Relaxed structures from a DFT study of interstitial C in YOF (R-3m)

They can include metastable forms and reference structures, such as a clean host or a free molecule. Learned potentials proposed many of the starting structures, and made any amorphous part.

A periodic cell (CF22O22Y22, charge +3, net moment 1 μB), relaxed in DD-RSH-CAM:
67
Lattice="7.5924 -6.5752 0 -7.5924 -2.1917 6.2998 -1.8981 -7.6711 -6.2998" pbc="T T T"
F 0.002 -8.712 -5.61
F 2.183 -11.89 -5.354
Y -1.902 -9.863 -4.577
Y 1.849 -9.765 -4.61
Y 3.789 -13.261 -4.54
O -0.001 -10.912 -4.075
O -1.897 -7.657 -3.975
O 1.877 -7.665 -3.99
O 4.158 -10.403 -3.754
C 4.743 -9.42 -3.014
O 0.019 -13.127 -2.361
O -3.876 -6.461 -2.359
O -5.734 -9.857 -2.282
O 1.894 -9.905 -2.317
O -1.916 -9.843 -2.327
O 0.035 -6.512 -2.303
O 5.567 -9.892 -2.062
Y -0.014 -10.913 -1.859
Y -3.838 -10.925 -1.795
Y -5.742 -7.683 -1.758
Y -1.898 -7.671 -1.76
Y 1.936 -7.666 -1.749
Y 0.06 -4.406 -1.71
Y 3.606 -11.048 -1.473
Y 5.668 -7.514 -1.53
F -1.853 -12.091 -0.922
F -7.708 -8.752 -0.754
F 0.019 -8.673 -0.763
F -5.77 -12.081 -0.711
F -3.8 -8.644 -0.736
F -0.033 -2.118 -0.719
F 1.788 -12.054 -0.595
F 3.754 -8.718 -0.575
F -1.974 -5.657 -0.58
F 2.007 -5.401 -0.645
F -3.775 -10.957 0.507
F -0.115 -10.775 0.644
F -0.022 -4.345 0.616
F -2.021 -14.256 0.657
F -5.742 -7.715 0.705
F 1.898 -7.632 0.684
F 5.717 -7.626 0.732
F -3.837 -4.392 0.736
F -1.887 -8.108 0.954
Y -1.68 -12.178 1.198
Y 0.168 -8.655 1.636
Y -7.603 -8.777 1.75
Y -3.906 -8.745 1.713
Y -1.897 -5.446 1.741
Y 1.939 -5.436 1.711
Y 3.784 -8.769 1.769
Y -5.689 -5.481 1.778
O -7.647 -6.532 2.245
O 0.031 -6.516 2.216
O 1.901 -9.863 2.295
O -3.818 -6.571 2.26
O 3.802 -6.6 2.276
O -1.911 -3.277 2.26
O -2.321 -10.563 2.612
O -0.147 -8.775 3.849
O -3.765 -8.72 3.973
O -5.734 -5.487 3.988
O -1.907 -5.475 3.968
Y -0.006 -6.589 4.418
Y -3.791 -6.534 4.512
Y -5.738 -3.281 4.547
F -1.938 -7.65 5.626

A periodic cell (CF22O22Y22, charge +2), relaxed in DD-RSH-CAM:
67
Lattice="7.5924 -6.5752 0 -7.5924 -2.1917 6.2998 -1.8981 -7.6711 -6.2998" pbc="T T T"
F -0.061 -8.732 -5.655
Y -1.92 -9.866 -4.58
Y 1.839 -9.861 -4.564
Y 3.8 -13.197 -4.506
O -0.036 -10.973 -4.063
O 3.733 -10.976 -4.021
O -1.91 -7.684 -3.99
O 1.869 -7.667 -4.019
O -0.011 -13.171 -2.351
O -1.961 -9.887 -2.341
O 5.635 -9.919 -2.314
O 1.818 -9.831 -2.305
O -3.821 -6.588 -2.284
O -0.032 -6.584 -2.325
Y -3.876 -11.034 -1.787
Y -0.091 -10.959 -1.843
Y 3.731 -10.955 -1.779
Y -5.697 -7.706 -1.801
Y -1.948 -7.712 -1.753
Y 5.713 -7.746 -1.771
Y 1.858 -7.677 -1.749
Y -0.133 -4.473 -1.739
F 0.161 -2.325 -0.947
F 1.783 -12.047 -0.824
F 1.898 -5.344 -0.77
F -1.977 -12.089 -0.741
F -3.828 -8.828 -0.703
F 3.76 -8.755 -0.738
F -7.559 -8.746 -0.695
F -0.126 -8.695 -0.661
F -1.888 -5.515 -0.7
F -5.705 -12.133 -0.605
F -0.164 -10.95 0.536
F -3.891 -4.423 0.549
F 5.768 -7.809 0.607
F 1.865 -7.613 0.617
F -0.05 -4.381 0.648
F -1.876 -14.247 0.716
F -3.835 -10.962 0.712
F -5.626 -7.574 0.703
F 3.805 -4.473 0.77
F -2.127 -7.586 0.852
Y -6.012 -5.372 1.345
Y -1.992 -12.089 1.713
Y -3.837 -8.89 1.699
Y 3.755 -8.864 1.713
Y -7.624 -8.779 1.738
Y -0.097 -8.71 1.718
Y 1.887 -5.517 1.729
Y -1.85 -5.419 1.727
O 1.723 -9.855 2.185
O -1.935 -9.91 2.28
O 3.808 -6.658 2.259
O -7.595 -6.505 2.301
O -0.017 -6.55 2.262
O -1.895 -3.308 2.278
O -3.951 -6.27 2.438
C -4.262 -5.193 3.089
O -5.322 -5.409 3.798
O -3.76 -8.745 3.97
O -0.025 -8.741 3.995
O -1.891 -5.624 4.04
O -3.844 -2.199 3.97
Y -5.714 -3.182 4.526
Y 0.031 -6.573 4.554
Y -3.596 -6.787 4.899
F -1.846 -7.779 5.728

A periodic cell (CF22O22Y22, charge +1, net moment 1 μB), relaxed in DD-RSH-CAM:
67
Lattice="7.5924 -6.5752 0 -7.5924 -2.1917 6.2998 -1.8981 -7.6711 -6.2998" pbc="T T T"
F -0.049 -8.745 -5.635
Y -1.919 -9.871 -4.585
Y 1.851 -9.855 -4.561
Y 3.79 -13.189 -4.537
O -0.029 -10.97 -4.045
O 3.751 -10.968 -4.024
O -1.917 -7.679 -4.001
O 1.875 -7.661 -4.017
O -0.007 -13.165 -2.343
O -5.735 -9.87 -2.328
O -1.95 -9.885 -2.336
O 5.661 -9.893 -2.326
O 1.838 -9.837 -2.306
O -3.825 -6.583 -2.304
O -0.021 -6.574 -2.334
Y -3.865 -11.024 -1.779
Y -0.072 -10.959 -1.816
Y 3.761 -10.956 -1.78
Y -5.702 -7.701 -1.792
Y -1.942 -7.694 -1.759
Y 5.7 -7.723 -1.766
Y -0.07 -4.441 -1.783
Y 1.868 -7.669 -1.746
F 0.122 -2.295 -0.859
F 1.815 -12.042 -0.788
F -1.936 -12.068 -0.711
F -7.574 -8.775 -0.715
F -3.826 -8.801 -0.71
F 3.772 -8.778 -0.717
F -0.11 -8.707 -0.681
F -1.882 -5.498 -0.734
F 1.889 -5.397 -0.729
F -5.731 -12.109 -0.612
F -0.11 -10.931 0.584
F 5.748 -7.765 0.628
F 1.869 -7.627 0.616
F -3.844 -4.439 0.562
F -1.9 -14.259 0.684
F -3.84 -10.951 0.696
F -5.68 -7.618 0.665
F -0.05 -4.386 0.666
F 3.801 -4.442 0.74
F -2.09 -7.587 0.793
Y -5.922 -5.379 1.433
Y -1.974 -12.067 1.704
Y 3.749 -8.85 1.717
Y -7.625 -8.775 1.718
Y -3.849 -8.823 1.737
Y -0.092 -8.714 1.714
Y 1.878 -5.51 1.72
Y -1.894 -5.432 1.76
O 1.735 -9.804 2.195
O -1.949 -9.879 2.275
O -0.018 -6.562 2.26
O 3.798 -6.64 2.258
O -7.629 -6.536 2.256
O -1.906 -3.306 2.279
O -3.971 -6.442 2.436
C -4.325 -5.253 3.116
O -5.52 -5.527 3.815
O -3.779 -8.768 4.004
O -0.027 -8.764 3.996
O -1.825 -5.586 4.041
Y -5.695 -3.245 4.487
Y 0.039 -6.592 4.552
Y -3.637 -6.701 4.812
F -1.874 -7.745 5.682

A periodic cell (CF22O22Y22), relaxed in DD-RSH-CAM:
67
Lattice="7.5924 -6.5752 0 -7.5924 -2.1917 6.2998 -1.8981 -7.6711 -6.2998" pbc="T T T"
F -0.058 -8.78 -5.642
F 2.027 -11.982 -5.501
Y -1.921 -9.849 -4.574
Y 3.818 -13.165 -4.518
Y 1.878 -9.817 -4.519
O -0.028 -10.951 -4.043
O 1.857 -7.679 -4.019
O -1.884 -7.64 -3.988
O 3.916 -10.851 -3.864
C 4.272 -9.575 -3.138
O 5.569 -9.912 -2.432
O -0.006 -13.154 -2.308
O -5.712 -9.853 -2.283
O 1.731 -9.918 -2.256
O -1.933 -9.845 -2.326
O -3.814 -6.587 -2.288
O 0.035 -6.566 -2.282
Y -0.072 -10.964 -1.772
Y -3.825 -10.941 -1.762
Y 1.952 -7.745 -1.77
Y 5.654 -7.623 -1.818
Y 0.015 -4.416 -1.761
Y -5.708 -7.674 -1.725
Y -1.89 -7.662 -1.727
Y 3.663 -10.996 -1.544
F -0.127 -2.236 -0.784
F -5.735 -12.065 -0.689
F -1.903 -12.039 -0.746
F -3.791 -8.758 -0.692
F -7.601 -8.744 -0.667
F -0.044 -8.733 -0.675
F -1.906 -5.427 -0.709
F 1.944 -5.409 -0.654
F 1.854 -12.107 -0.648
F 3.819 -8.766 -0.557
F -3.812 -10.963 0.573
F 0.05 -10.926 0.641
F -1.938 -14.218 0.676
F -5.676 -7.693 0.708
F -1.918 -7.587 0.658
F 1.905 -7.634 0.669
F 5.728 -7.61 0.718
F -3.821 -4.415 0.749
F -0.018 -4.373 0.672
Y -1.8 -11.939 1.549
Y -7.59 -8.748 1.744
Y 0.051 -8.708 1.714
Y -1.904 -5.485 1.747
Y 1.903 -5.458 1.735
Y -3.775 -8.827 1.752
Y 3.794 -8.742 1.758
Y -5.678 -5.493 1.768
O -1.773 -9.723 2.231
O 1.906 -9.849 2.301
O -7.575 -6.566 2.288
O -3.798 -6.59 2.318
O 3.8 -6.565 2.304
O 0.008 -6.544 2.295
O -1.919 -3.273 2.279
O -3.808 -8.748 4.003
O 0.012 -8.742 4.019
O -5.713 -5.473 4.005
O -1.904 -5.463 3.996
Y -0.008 -6.577 4.549
Y -3.798 -6.567 4.556
Y -5.713 -3.281 4.554
F -1.921 -7.672 5.582

A periodic cell (CF22O22Y22, charge +2), relaxed in DD-RSH-CAM:
67
Lattice="7.5924 -6.5752 0 -7.5924 -2.1917 6.2998 -1.8981 -7.6711 -6.2998" pbc="T T T"
F -0.098 -8.808 -5.633
F 2.104 -11.994 -5.378
Y 1.784 -9.828 -4.581
Y 3.802 -13.308 -4.549
Y -1.95 -9.908 -4.547
O -0.038 -10.968 -4.042
O -1.899 -7.698 -3.965
O 1.838 -7.729 -3.986
O 3.917 -10.561 -3.811
C 4.256 -9.535 -3.094
O 5.343 -9.818 -2.438
O 0.022 -13.184 -2.304
O -1.939 -9.877 -2.306
O -3.847 -6.549 -2.314
O 1.857 -10.027 -2.233
O -5.75 -9.918 -2.246
O 0.05 -6.605 -2.243
Y -0.052 -10.983 -1.809
Y 5.683 -7.583 -1.75
Y -3.84 -10.967 -1.742
Y -5.734 -7.755 -1.706
Y 1.974 -7.795 -1.743
Y -1.882 -7.71 -1.714
Y 0.114 -4.505 -1.645
Y 3.574 -11.195 -1.366
F -1.843 -12.08 -0.762
F -0.184 -2.328 -0.834
F -0.019 -8.79 -0.706
F -3.811 -8.74 -0.699
F -1.934 -5.377 -0.717
F 1.861 -12.241 -0.559
F -5.729 -12.101 -0.629
F 3.783 -8.887 -0.551
F -7.643 -8.749 -0.622
F 1.983 -5.462 -0.611
F -3.738 -10.976 0.6
F 0.11 -10.972 0.594
F 1.897 -7.697 0.694
F 5.723 -7.668 0.695
F -1.897 -7.636 0.678
F 0.002 -4.431 0.696
F -2.011 -14.171 0.775
F -5.715 -7.758 0.806
F -3.844 -4.502 0.814
Y -1.627 -11.976 1.412
Y 0.052 -8.748 1.725
Y -3.787 -8.852 1.772
Y -7.605 -8.794 1.795
Y 3.758 -8.815 1.787
Y -1.881 -5.525 1.797
Y 1.917 -5.517 1.767
Y -5.66 -5.563 1.859
O -1.776 -9.888 2.233
O 1.878 -9.921 2.338
O 3.809 -6.654 2.32
O 0.021 -6.588 2.318
O -1.935 -3.316 2.297
O -3.768 -6.64 2.354
O -7.633 -6.543 2.376
O -3.789 -8.772 4.031
O -0.007 -8.767 4.027
O -1.879 -5.493 4.03
O -5.682 -5.541 4.071
Y -3.758 -6.594 4.584
Y 0.016 -6.606 4.55
Y -5.733 -3.329 4.579
F -1.907 -7.701 5.635

A periodic cell (CF22O22Y22, charge +3, atomic moments summing to 0.7 μB), relaxed in r2SCAN:
67
Lattice="7.5924 -6.5752 0 -7.5924 -2.1917 6.2998 -1.8981 -7.6711 -6.2998" pbc="T T T"
F 0.003 -8.722 -5.597
F 1.899 -12.115 -5.359
Y -1.867 -9.827 -4.563
Y 3.873 -13.171 -4.464
Y 1.895 -9.819 -4.525
O -0.015 -10.955 -4.003
O 3.801 -10.947 -4.012
O -1.849 -7.662 -3.964
O 1.945 -7.64 -3.964
O -5.7 -9.875 -2.315
O -1.921 -9.857 -2.275
O 5.68 -9.853 -2.284
O 1.872 -9.827 -2.274
O -3.766 -6.565 -2.252
O 0.019 -6.575 -2.275
O 0.038 -13.158 -2.239
Y -0.027 -10.918 -1.78
Y 3.769 -10.924 -1.761
Y -3.837 -10.877 -1.738
Y -5.641 -7.674 -1.737
Y -1.874 -7.691 -1.712
Y 1.888 -7.681 -1.698
Y 5.734 -7.7 -1.736
Y -0.083 -4.438 -1.744
F -2.233 -12.26 -0.9
F 0.256 -2.343 -0.871
F 1.877 -12.015 -0.764
F -7.533 -8.798 -0.69
F -3.809 -8.773 -0.674
F 3.779 -8.683 -0.682
F -1.869 -5.457 -0.743
F -0.004 -8.754 -0.642
F 1.839 -5.386 -0.639
F -5.691 -12.101 -0.526
F -0.183 -11.03 0.554
F 5.813 -7.662 0.602
F -3.788 -4.324 0.569
F -3.761 -10.914 0.703
F -5.699 -7.633 0.676
F -1.919 -7.609 0.71
F 1.831 -7.583 0.74
F 0.02 -4.368 0.663
F -1.754 -14.201 0.757
Y -5.865 -5.369 1.449
Y -1.791 -5.362 1.512
Y -3.788 -8.802 1.739
Y 3.784 -8.778 1.707
Y -1.939 -12.047 1.751
Y -7.54 -8.755 1.771
Y -0.056 -8.703 1.758
Y 1.881 -5.495 1.851
O -3.857 -6.447 2.092
O 1.8 -9.871 2.243
O -1.9 -9.845 2.315
O 3.841 -6.617 2.298
O -1.86 -3.269 2.273
O -7.516 -6.472 2.371
O -0.109 -6.475 2.441
C -3.871 -5.479 3.047
O -2.673 -5.425 3.729
O -5.053 -5.485 3.778
O 0.032 -8.78 4.046
O -3.754 -8.694 4.06
Y -5.638 -3.239 4.565
Y 0.173 -6.668 4.669
Y -3.778 -6.826 5.112
F -1.778 -7.512 5.689

A periodic cell (CF22O22Y22, charge +1, atomic moments summing to 0.8 μB), relaxed in r2SCAN:
67
Lattice="7.5924 -6.5752 0 -7.5924 -2.1917 6.2998 -1.8981 -7.6711 -6.2998" pbc="T T T"
F -0.063 -8.8 -5.616
F 2.032 -12.01 -5.482
Y -1.933 -9.889 -4.569
Y 3.81 -13.215 -4.521
Y 1.856 -9.841 -4.53
O -0.025 -10.972 -4.029
O -1.901 -7.676 -3.973
O 1.853 -7.71 -3.993
O 3.93 -10.838 -3.83
C 4.287 -9.645 -3.12
O 5.505 -9.95 -2.422
O 0.004 -13.181 -2.286
O -5.726 -9.895 -2.254
O -1.933 -9.874 -2.299
O -3.832 -6.595 -2.255
O 0.024 -6.599 -2.255
O 1.799 -9.978 -2.224
Y -0.059 -10.988 -1.77
Y 5.663 -7.646 -1.755
Y -3.834 -10.974 -1.735
Y 1.942 -7.763 -1.727
Y -5.724 -7.729 -1.692
Y -1.896 -7.699 -1.698
Y 0.024 -4.461 -1.706
Y 3.614 -11.112 -1.435
F -0.146 -2.288 -0.761
F -1.885 -12.068 -0.743
F -3.803 -8.789 -0.663
F -0.029 -8.771 -0.673
F -1.927 -5.438 -0.667
F 1.838 -12.17 -0.589
F -5.732 -12.085 -0.645
F -7.617 -8.771 -0.637
F 3.822 -8.845 -0.571
F 1.944 -5.485 -0.637
F -3.781 -11.02 0.623
F 0.078 -10.952 0.629
F -1.952 -14.217 0.706
F -5.688 -7.731 0.747
F -1.911 -7.651 0.687
F 1.918 -7.693 0.687
F 5.709 -7.654 0.715
F 0.001 -4.422 0.689
F -3.832 -4.461 0.796
Y -1.714 -11.974 1.486
Y 0.052 -8.745 1.728
Y -7.604 -8.783 1.76
Y -3.78 -8.848 1.765
Y 3.785 -8.78 1.775
Y -5.673 -5.541 1.82
Y -1.887 -5.525 1.778
Y 1.912 -5.497 1.75
O -1.779 -9.829 2.246
O 1.894 -9.9 2.328
O -7.602 -6.57 2.316
O -3.789 -6.634 2.345
O 0.019 -6.587 2.311
O 3.809 -6.605 2.321
O -1.921 -3.314 2.294
O -3.798 -8.783 4.033
O -0.006 -8.78 4.042
O -1.898 -5.5 4.038
O -5.708 -5.527 4.059
Y -3.785 -6.596 4.605
Y -0.001 -6.612 4.571
Y -5.724 -3.322 4.593
F -1.913 -7.707 5.635
